Relaxed structures: VO2

In VO2, every V atom was replaced by Ti, Zr, Nb or Hf. Each began in the structure of VO2, and the atoms and the lattice relaxed within its symmetry.

VO2 (P42/mnm), spin-polarized, relaxed in PBEsol (GPAW):
{"group": "P4_2/mnm", "cell": {"a": 4.554, "c": 2.816}, "sites": [["O", "4g", 0.2011, 0.7989, 0], ["V", "2b", 0, 0, 0.5]]}

ZrO2 (P42/mnm), relaxed in PBEsol (GPAW):
{"group": "P4_2/mnm", "cell": {"a": 4.842, "c": 3.233}, "sites": [["O", "4g", 0.1943, 0.8057, 0], ["Zr", "2b", 0, 0, 0.5]]}

NbO2 (P42/mnm), held on the lattice of VO2, relaxed in PBEsol (GPAW):
{"group": "P4_2/mnm", "cell": {"a": 4.554, "c": 2.816}, "sites": [["Nb", "2b", 0, 0, 0.5], ["O", "4g", 0.2087, 0.7913, 0]]}
